Relaxed structures: TiRh2Co

In TiRh2Co, a fraction x of the Co atoms was replaced by Fe. Every composition used one cell of 12 atoms with 3 of these sites, and the atoms and the lattice relaxed.

TiRh2Co (C2/m), spin-polarized, relaxed in PBEsol (our DFT code):
{"group": "C2/m", "cell": {"a": 5.323, "b": 5.326, "c": 3.628, "beta": 90.02}, "sites": [["Co", "2b", 0, 0.5, 0], ["Rh", "4f", 0.25, 0.25, 0.5], ["Ti", "2a", 0, 0, 0]]}

TiRh2Co (started in C2/m), spin-polarized, relaxed in GAM (VASP) (doubtful):
{"group": "Cmmm", "cell": {"a": 5.568, "b": 5.57, "c": 3.572}, "sites": [["Co", "2b", 0, 0.5, 0], ["Rh", "4f", 0.25, 0.25, 0.5], ["Ti", "2a", 0, 0, 0]]}

TiRh2Co (started in C2/m), spin-polarized, relaxed in r2SCAN (our DFT code) (doubtful):
{"group": "P4/mmm", "cell": {"a": 3.924, "c": 3.515}, "sites": [["Co", "1c", 0.5, 0.5, 0], ["Rh", "2e", 0, 0.5, 0.5], ["Ti", "1a", 0, 0, 0]]}

Ti3Rh6FeCo2 (C2/m), spin-polarized, not the ground state, relaxed in GAM (VASP) (doubtful):
{"group": "C2/m", "cell": {"a": 8.918, "b": 5.738, "c": 6.671, "beta": 99.74}, "sites": [["Co", "4i", 0.1789, 0.5, 0.1598], ["Fe", "2c", 0, 0, 0.5], ["Rh", "4f", 0.25, 0.25, 0.5], ["Rh", "8j", 0.0696, 0.2514, 0.8273], ["Ti", "2d", 0, 0.5, 0.5], ["Ti", "4i", 0.1804, 0, 0.1532]]}

Ti3Rh6FeCo2 (C2/m), spin-polarized, not the ground state, relaxed in r2SCAN (our DFT code) (doubtful):
{"group": "C2/m", "cell": {"a": 8.896, "b": 5.654, "c": 6.591, "beta": 98.03}, "sites": [["Co", "4i", 0.1718, 0.5, 0.1655], ["Fe", "2c", 0, 0, 0.5], ["Rh", "4f", 0.25, 0.25, 0.5], ["Rh", "8j", 0.076, 0.2501, 0.8294], ["Ti", "2d", 0, 0.5, 0.5], ["Ti", "4i", 0.176, 0, 0.1571]]}

TiRh2Fe (C2/m), spin-polarized, relaxed in PBEsol (our DFT code):
{"group": "C2/m", "cell": {"a": 5.429, "b": 5.432, "c": 3.583, "beta": 90.02}, "sites": [["Fe", "2b", 0, 0.5, 0], ["Rh", "4f", 0.25, 0.25, 0.5], ["Ti", "2a", 0, 0, 0]]}

TiRh2Fe (started in C2/m), spin-polarized, relaxed in r2SCAN (our DFT code) (doubtful):
{"group": "P4/mmm", "cell": {"a": 4.048, "c": 3.391}, "sites": [["Fe", "1c", 0.5, 0.5, 0], ["Rh", "2e", 0, 0.5, 0.5], ["Ti", "1a", 0, 0, 0]]}
